Relaxed structures: AuAl7

One point defect at a time was put into AuAl7: Al vacancy (next to 10 Al and 2 Au); Au vacancy; C interstitial. The perfect cell has 64 atoms. Its lattice was held, and the atoms relaxed.

A neutral Al vacancy (next to 10 Al and 2 Au) in AuAl7 (Fm-3m), 64-atom cell, relaxed in r2SCAN:
{"group": "Immm", "cell": {"a": 11.292, "b": 11.292, "c": 15.969}, "sites": [["Al", "2a", 0, 0, 0], ["Al", "2c", 0, 0, 0.5], ["Al", "2d", 0, 0.5, 0], ["Al", "4g", 0, 0.2507, 0], ["Al", "4h", 0, 0.2515, 0.5], ["Al", "4i", 0, 0, 0.25], ["Al", "4j", 0, 0.5, 0.2512], ["Al", "8k", 0.25, 0.25, 0.25], ["Al", "8m", 0.2488, 0.5, 0.2503], ["Al", "8n", 0.2493, 0.2509, 0], ["Al", "16o", 0.1227, 0.3771, 0.3788], ["Al", "16o", 0.1245, 0.3756, 0.1251], ["Al", "16o", 0.125, 0.1246, 0.3747], ["Al", "16o", 0.1259, 0.1251, 0.1246], ["Au", "4e", 0.2483, 0.5, 0.5], ["Au", "4f", 0.25, 0.5, 0], ["Au", "8l", 0, 0.2491, 0.2481]]}

A neutral Al vacancy (next to 10 Al and 2 Au) in AuAl7 (Fm-3m), 64-atom cell, relaxed in PBEsol:
{"group": "Immm", "cell": {"a": 11.319, "b": 11.319, "c": 16.007}, "sites": [["Al", "2a", 0, 0, 0], ["Al", "2c", 0, 0, 0.5], ["Al", "2d", 0, 0.5, 0], ["Al", "4g", 0, 0.2507, 0], ["Al", "4h", 0, 0.2516, 0.5], ["Al", "4i", 0, 0, 0.2499], ["Al", "4j", 0, 0.5, 0.2515], ["Al", "8k", 0.25, 0.25, 0.25], ["Al", "8m", 0.2488, 0.5, 0.2505], ["Al", "8n", 0.2491, 0.2514, 0], ["Al", "16o", 0.1225, 0.3776, 0.3795], ["Al", "16o", 0.1245, 0.3757, 0.1253], ["Al", "16o", 0.1249, 0.1247, 0.3746], ["Al", "16o", 0.1259, 0.1252, 0.1246], ["Au", "4e", 0.2485, 0.5, 0.5], ["Au", "4f", 0.2499, 0.5, 0], ["Au", "8l", 0, 0.2494, 0.2484]]}

A neutral Au vacancy in AuAl7 (Fm-3m), 64-atom cell, relaxed in r2SCAN:
{"group": "Fm-3m", "cell": {"a": 15.969}, "sites": [["Al", "8c", 0.25, 0.25, 0.25], ["Al", "24e", 0, 0, 0.2498], ["Al", "48h", 0, 0.1233, 0.1233], ["Al", "48i", 0, 0.1246, 0.3754], ["Al", "96k", 0.1251, 0.1251, 0.2508], ["Au", "4b", 0, 0, 0.5], ["Au", "24d", 0, 0.25, 0.25]]}

A neutral Au vacancy in AuAl7 (Fm-3m), 64-atom cell, relaxed in PBEsol:
{"group": "Fm-3m", "cell": {"a": 16.007}, "sites": [["Al", "8c", 0.25, 0.25, 0.25], ["Al", "24e", 0, 0, 0.25], ["Al", "48h", 0, 0.1231, 0.1231], ["Al", "48i", 0, 0.1246, 0.3754], ["Al", "96k", 0.125, 0.125, 0.2507], ["Au", "4b", 0, 0, 0.5], ["Au", "24d", 0, 0.25, 0.25]]}

A neutral C interstitial in AuAl7 (Fm-3m), 64-atom cell, relaxed in r2SCAN:
{"group": "F-43m", "cell": {"a": 15.969}, "sites": [["Al", "16e", 0.1233, 0.1233, 0.1233], ["Al", "16e", 0.1253, 0.1253, 0.6253], ["Al", "24f", 0, 0, 0.126], ["Al", "24f", 0, 0, 0.3752], ["Al", "24g", 0.1206, 0.25, 0.25], ["Al", "24g", 0.1254, 0.25, 0.75], ["Al", "96i", 0.0001, 0.125, 0.7495], ["Au", "16e", 0.1246, 0.1246, 0.3754], ["Au", "16e", 0.1251, 0.1251, 0.8749], ["C", "4c", 0.25, 0.25, 0.25]]}

A neutral C interstitial in AuAl7 (Fm-3m), 64-atom cell, relaxed in PBEsol:
{"group": "F-43m", "cell": {"a": 16.007}, "sites": [["Al", "16e", 0.1235, 0.1235, 0.1235], ["Al", "16e", 0.1253, 0.1253, 0.6253], ["Al", "24f", 0, 0, 0.126], ["Al", "24f", 0, 0, 0.3753], ["Al", "24g", 0.1206, 0.25, 0.25], ["Al", "24g", 0.1253, 0.25, 0.75], ["Al", "96i", 0.0002, 0.125, 0.7495], ["Au", "16e", 0.1246, 0.1246, 0.3754], ["Au", "16e", 0.1251, 0.1251, 0.8749], ["C", "4c", 0.25, 0.25, 0.25]]}
